Tetragonal Ca8Mn3Rh2 from first principles

The starting structure is that of Sr8Rh5 (Pm-3m), with the Rh on one of its sites replaced by Mn, and Sr replaced by Ca.

VASP relaxed the atoms and the lattice in PBE, with PBE PAW potentials (Ca_pv, Mn_pv, Rh_pv), a 520 eV cutoff, Gaussian smearing of 0.1 eV and 4×4×2 k-points along the computed cell's own vectors. The spins are collinear and spin–orbit coupling is left out, so no moment has an orbital part. An atom's moment is the part within a sphere round it, so the atoms' moments needn't add up to the cell's. In a test, such moments on V to Ni lay typically 0.2 to 0.4 μB from measured ordered moments. In a test, a search of spin orders like the one below ended with antiparallel spins for three in four known antiferromagnets, and with parallel ones for seven in eight ferromagnets.

Computing times, on virtual CPUs of a shared Intel Xeon server
Method | k-points | Work | Runs | Total CPU time
PBE (VASP) | 4×4×2 | 1 cell of 26 atoms, relaxed | 18 | 50 h
A total includes any relaxation, mostly from another method's geometry, and further runs for band edges, spin states, other properties or references, whose cells and meshes can differ.

A machine-learned potential finds that the relaxed structure, once disturbed, distorts and gains about 169 meV per atom or more. The PBE formation energy is against the pure elements, each relaxed by the same method, and has no fitted corrections. In a test on known compounds, such values lay typically 0.05 eV per atom from measured enthalpies, and over 0.18 in one case of ten.

The crystal is tetragonal (P4mm). Its 26-atom cell in POSCAR format:
Ca8Mn3Rh2
1.0
7.2702 0 0
0 7.2702 0
0 0 14.216
Ca Mn Rh
16 6 4
Direct
0.2473 0.2473 0.3783
0.2346 0.7654 0.1241
0.7654 0.2346 0.1241
0.7527 0.7527 0.3783
0.7654 0.7654 0.1241
0.7527 0.2473 0.3783
0.2473 0.7527 0.3783
0.2346 0.2346 0.1241
0.2473 0.2473 0.8783
0.2346 0.7654 0.6241
0.7654 0.2346 0.6241
0.7527 0.7527 0.8783
0.7654 0.7654 0.6241
0.7527 0.2473 0.8783
0.2473 0.7527 0.8783
0.2346 0.2346 0.6241
0.5 0.5 0.0361
0.5 0 0.2482
0 0.5 0.2482
0.5 0.5 0.5361
0.5 0 0.7482
0 0.5 0.7482
0 0 0.9945
0.5 0.5 0.2137
0 0 0.4945
0.5 0.5 0.7137

Spin moments in μB, in the same order of atoms:
PBE: −0.02 −0.06 −0.06 −0.02 −0.06 −0.02 −0.02 −0.06 0.02 0.06 0.06 0.02 0.06 0.02 0.02 0.06 3.76 3.75 3.75 −3.76 −3.75 −3.75 −0.01 0.42 0.01 −0.42

Net spin moment of the 26-atom cell: PBE gives 0.00 μB
Formation energy: PBE gives 0.255 eV/atom
Volume: PBE gives 28.90 Å³ per atom

In PBE the state given has antiparallel spins that cancel, and no gap or one of under 0.1 eV. Its spins started with sizes of 4 μB on Mn. The cell was doubled to hold this order. The crystal was first relaxed from a start with parallel spins, and two other patterns of signs were then tried at that geometry. The lower lay 7 meV per atom of Mn below the first state, so it was relaxed in its turn and is the one given. The first had parallel spins, with a net moment of 23.76 μB for this cell. So small a difference leaves the true order open. The relaxation kept the symmetry of the atoms and their starting spins. Any distortions of under 0.02 Å were then averaged out. The crystal started in the space group Pm-3m and ended in P4mm. That change may belong to this one state at 0 K, and need not be seen in a sample.

As the formation energy is positive, the crystal is unstable against its elements in this method.